Relaxed structures: In3GaN4

Films of In3GaN4 with (010) faces were cut to different thicknesses. Each has the bulk's composition, and bare surfaces. Indices refer to the conventional cell of the ordered crystal (Cm). On the hexagonal axes of the simpler crystal in which Ga and In aren't told apart, (010) is of the type {11-20}. The in-plane lattice was held at the bulk's, and all atoms relaxed.

The (010) surface of In3GaN4 (Cm), 3.5 Å film, relaxed in PBE:
16
Lattice="11.3284 0 0 -0.0263 6.0523 0 0 0 14.7423" pbc="T T F"
N 2.086 1.023 5.989
N 10.353 4.986 6.364
In 0.091 0.72 6.523
In 3.031 5.309 6.51
N 5.069 5.152 6.818
N 7.539 1.023 7.072
In 8.473 5.255 7.181
Ga 0.068 3.767 7.315
Ga 5.745 0.741 7.427
In 2.822 2.229 7.561
N 1.861 4.049 7.671
N 10.747 2.126 7.924
In 8.709 2.283 8.232
In 5.742 3.746 8.219
N 4.702 1.96 8.378
N 7.737 4.049 8.753

The (010) surface of In3GaN4 (Cm), 5.2 Å film, relaxed in PBE:
24
Lattice="11.3284 0 0 -0.0263 6.0523 0 0 0 16.4845" pbc="T T F"
N 2.124 1.153 6.356
N 7.597 0.987 6.464
N 4.95 5.069 6.468
In 0.085 0.888 6.638
N 10.633 4.966 6.567
In 8.556 5.186 6.603
In 2.88 5.267 6.598
Ga 5.777 0.694 6.798
N 4.988 1.844 8.242
In 8.41 2.004 8.242
In 2.771 2.072 8.242
N 10.602 2.172 8.242
In 5.589 3.943 8.242
N 7.734 4.017 8.242
N 1.947 4.094 8.242
Ga 11.247 4.062 8.242
Ga 5.777 0.694 9.687
In 0.085 0.888 9.847
N 10.633 4.966 9.917
In 8.556 5.186 9.882
In 2.88 5.267 9.886
N 7.597 0.987 10.02
N 4.95 5.069 10.016
N 2.124 1.153 10.129

The (010) surface of In3GaN4 (Cm), 7.0 Å film, relaxed in PBE:
32
Lattice="11.3284 0 0 -0.0263 6.0523 0 0 0 18.2268" pbc="T T F"
N 2.135 1.108 6.264
N 7.591 0.996 6.531
N 4.967 5.125 6.52
N 10.617 4.968 6.599
In 2.887 5.238 6.592
In 0.109 0.865 6.658
In 8.553 5.208 6.704
Ga 5.783 0.734 6.933
In 2.809 2.039 8.094
In 8.434 2.032 8.216
N 10.617 2.133 8.198
N 1.964 4.046 8.154
In 5.607 3.986 8.215
Ga 11.277 4.008 8.16
N 5.005 1.887 8.302
N 7.747 4.046 8.312
N 2.096 1.02 9.915
N 10.656 4.913 9.925
In 11.285 0.96 10.012
In 2.757 5.058 10.011
N 4.94 5.159 10.029
Ga 5.626 0.982 10.067
N 7.641 1.02 10.073
In 8.46 5.065 10.133
Ga 0.106 3.76 11.294
In 2.902 2.182 11.522
N 4.966 1.941 11.627
In 8.565 2.212 11.635
In 5.76 3.891 11.568
N 10.644 2.098 11.707
N 1.914 4.023 11.695
N 7.786 4.134 11.963

The (010) surface of In3GaN4 (Cm), 8.7 Å film, relaxed in PBE:
40
Lattice="11.3284 0 0 -0.0263 6.0523 0 0 0 19.969" pbc="T T F"
N 2.151 1.129 6.31
N 7.585 0.99 6.466
N 4.961 5.102 6.491
N 10.635 4.996 6.649
In 2.889 5.247 6.607
In 8.565 5.21 6.63
In 0.126 0.891 6.685
Ga 5.785 0.708 6.898
In 2.815 2.044 8.16
In 8.424 2.008 8.179
N 10.611 2.17 8.218
In 5.608 3.972 8.207
N 7.751 4.022 8.215
Ga 11.279 4.047 8.242
N 1.965 4.052 8.185
N 5.017 1.863 8.301
Ga 5.65 0.927 9.985
N 7.661 0.985 9.985
In 11.284 1.038 9.985
N 2.114 1.069 9.985
N 10.708 4.935 9.985
In 8.493 5.025 9.985
In 2.741 5.065 9.985
N 4.938 5.101 9.985
N 5.017 1.863 11.669
Ga 11.279 4.047 11.727
In 2.815 2.044 11.809
In 8.424 2.008 11.79
N 10.611 2.17 11.751
In 5.608 3.972 11.762
N 7.751 4.022 11.754
N 1.965 4.052 11.784
Ga 5.785 0.708 13.071
In 0.126 0.891 13.284
N 10.635 4.996 13.32
In 8.565 5.21 13.339
In 2.889 5.247 13.362
N 7.585 0.99 13.503
N 4.961 5.102 13.478
N 2.151 1.129 13.659
